Relaxed structures: SrB2MnO6

One point defect at a time was put into SrB2MnO6: B-on-Mn antisite; Sr vacancy; Mn interstitial. The perfect cell has 40 atoms. Its lattice was held, and the atoms relaxed.

SrB2MnO6 (R-3), spin-polarized, relaxed in r2SCAN:
{"group": "R-3", "cell": {"a": 4.791, "c": 16.349}, "sites": [["B", "6c", 0, 0, 0.2291], ["Mn", "3b", 0, 0, 0.5], ["O", "18f", 0.0215, 0.4156, 0.901], ["Sr", "3a", 0, 0, 0]]}

SrB2MnO6 (R-3), spin-polarized, relaxed in PBEsol:
{"group": "R-3", "cell": {"a": 4.782, "c": 16.255}, "sites": [["B", "6c", 0, 0, 0.2288], ["Mn", "3b", 0, 0, 0.5], ["O", "18f", 0.0207, 0.6078, 0.901], ["Sr", "3a", 0, 0, 0]]}

A neutral B-on-Mn antisite in SrB2MnO6 (R-3), 40-atom cell, spin-polarized, relaxed in r2SCAN:
{"group": "R3", "cell": {"a": 9.582, "c": 16.349}, "sites": [["B", "3a", 0, 0, 0.2762], ["B", "3a", 0, 0, 0.7286], ["B", "3a", 0, 0, 0.9351], ["B", "9b", 0.1645, 0.3418, 0.0702], ["B", "9b", 0.1727, 0.8261, 0.6022], ["Mn", "9b", 0.0017, 0.5048, 0.0011], ["O", "9b", 0.0029, 0.2927, 0.4029], ["O", "9b", 0.0161, 0.2258, 0.5979], ["O", "9b", 0.0182, 0.6483, 0.266], ["O", "9b", 0.0325, 0.1555, 0.27], ["O", "9b", 0.0667, 0.873, 0.0908], ["O", "9b", 0.1432, 0.6771, 0.0677], ["O", "9b", 0.1529, 0.132, 0.732], ["O", "9b", 0.1573, 0.031, 0.9288], ["Sr", "3a", 0, 0, 0.5078], ["Sr", "9b", 0.1699, 0.3578, 0.8304]]}

A neutral B-on-Mn antisite in SrB2MnO6 (R-3), 40-atom cell, spin-polarized, relaxed in PBEsol:
{"group": "R3", "cell": {"a": 9.564, "c": 16.255}, "sites": [["B", "3a", 0, 0, 0.277], ["B", "3a", 0, 0, 0.7275], ["B", "3a", 0, 0, 0.9343], ["B", "9b", 0.1621, 0.3413, 0.071], ["B", "9b", 0.173, 0.3465, 0.6017], ["Mn", "9b", 0.0019, 0.5066, 0.001], ["O", "9b", 0.0071, 0.2936, 0.4038], ["O", "9b", 0.0147, 0.2237, 0.598], ["O", "9b", 0.0174, 0.6481, 0.2652], ["O", "9b", 0.0307, 0.1557, 0.2706], ["O", "9b", 0.0725, 0.8793, 0.0943], ["O", "9b", 0.1428, 0.6778, 0.0668], ["O", "9b", 0.1525, 0.1342, 0.7309], ["O", "9b", 0.1574, 0.0289, 0.9284], ["Sr", "3a", 0, 0, 0.507], ["Sr", "9b", 0.1721, 0.3608, 0.829]]}

A neutral Sr vacancy in SrB2MnO6 (R-3), 40-atom cell, spin-polarized, relaxed in r2SCAN:
{"group": "R-3", "cell": {"a": 9.582, "c": 16.349}, "sites": [["B", "6c", 0, 0, 0.2271], ["B", "18f", 0.002, 0.5022, 0.7707], ["Mn", "3b", 0, 0, 0.5], ["Mn", "9d", 0, 0.5, 0.5], ["O", "18f", 0.0086, 0.2125, 0.1013], ["O", "18f", 0.0104, 0.7073, 0.1001], ["O", "18f", 0.0288, 0.1551, 0.7668], ["O", "18f", 0.043, 0.8653, 0.5689], ["Sr", "9e", 0, 0.5, 0]]}

A neutral Sr vacancy in SrB2MnO6 (R-3), 40-atom cell, spin-polarized, relaxed in PBEsol:
{"group": "R-3", "cell": {"a": 9.564, "c": 16.255}, "sites": [["B", "6c", 0, 0, 0.2268], ["B", "18f", 0.0021, 0.5015, 0.7713], ["Mn", "3b", 0, 0, 0.5], ["Mn", "9d", 0, 0.5, 0.5], ["O", "18f", 0.0074, 0.2111, 0.1026], ["O", "18f", 0.0101, 0.707, 0.0999], ["O", "18f", 0.0283, 0.1556, 0.7665], ["O", "18f", 0.0418, 0.8648, 0.5687], ["Sr", "9e", 0, 0.5, 0]]}

A neutral Mn interstitial in SrB2MnO6 (R-3), 40-atom cell, spin-polarized, relaxed in r2SCAN:
41
Lattice="-4.7911 2.7662 -5.4496 4.7911 2.7662 -5.4496 0 -5.5323 -5.4496" pbc="T T T"
Mn 0.063 2.609 -13.65
O -1.442 -0.271 -12.556
B -0.076 -0.115 -12.509
O 0.483 1.139 -12.516
O 0.757 -1.192 -12.319
Mn 2.407 -1.419 -11.207
Sr -2.385 1.347 -10.879
O -2.477 -2.618 -9.629
O 1.095 3.247 -9.631
O -0.873 -0.99 -9.384
O -1.115 3.825 -9.383
O 1.789 -2.635 -9.272
B -2.205 -1.335 -9.335
O 3.77 -1.345 -9.273
O -3.197 -0.396 -9.271
O 1.662 -0.275 -9.273
O -0.47 1.515 -9.271
B -0.152 2.843 -9.335
B 2.407 -1.418 -9.026
Mn 0.091 0.069 -8.2
B -2.384 1.348 -7.267
O 0.793 -3.797 -7.067
B -0.013 -2.686 -7.059
O 0.534 -1.425 -7.106
O 3.338 0.206 -7.106
O -1.413 0.391 -7.128
O -3.698 0.985 -7.129
O 1.154 1.169 -7.067
B 2.52 1.311 -7.06
O -2.041 2.667 -7.128
O -1.363 -2.87 -6.87
O 3.036 2.571 -6.87
Sr -2.419 -1.08 -5.435
Sr -0.264 2.529 -5.434
Sr -4.468 2.592 -5.434
O -0.98 0.643 -4.18
O -0.372 -1.559 -3.934
B -0.004 -0.233 -3.885
O 1.304 0.157 -3.821
Mn -2.386 1.345 -2.95
Mn 2.276 1.364 -2.75

A neutral Mn interstitial in SrB2MnO6 (R-3), 40-atom cell, spin-polarized, relaxed in PBEsol:
41
Lattice="-4.7822 2.761 -5.4183 4.7822 2.761 -5.4183 0 -5.522 -5.4183" pbc="T T T"
Mn 0.061 2.607 -13.571
O -1.436 -0.267 -12.48
B -0.068 -0.109 -12.436
O 0.494 1.146 -12.438
O 0.772 -1.195 -12.255
Mn 2.403 -1.416 -11.142
Sr -2.38 1.345 -10.82
O -2.481 -2.627 -9.559
O 1.11 3.243 -9.56
B -2.2 -1.332 -9.276
O -0.865 -0.997 -9.34
B -0.151 2.839 -9.276
O -1.109 3.828 -9.339
O 1.779 -2.636 -9.229
O 3.771 -1.347 -9.229
O -3.192 -0.389 -9.225
O 1.658 -0.266 -9.229
O -0.472 1.508 -9.225
B 2.402 -1.416 -8.978
Mn 0.089 0.066 -8.153
B -2.38 1.345 -7.228
O 0.535 -1.428 -7.062
O 3.326 0.207 -7.062
O -1.418 0.373 -7.086
O -3.702 0.998 -7.086
O -2.019 2.663 -7.085
O 0.794 -3.805 -7.02
B -0.012 -2.691 -7.018
O 1.138 1.172 -7.02
B 2.506 1.312 -7.018
O -1.372 -2.876 -6.836
O 3.026 2.583 -6.836
Sr -2.413 -1.082 -5.399
Sr -0.262 2.529 -5.398
Sr -4.464 2.587 -5.399
O -0.986 0.657 -4.141
O -0.383 -1.557 -3.921
B -0.006 -0.233 -3.858
O 1.307 0.154 -3.806
Mn -2.38 1.344 -2.939
Mn 2.275 1.361 -2.734
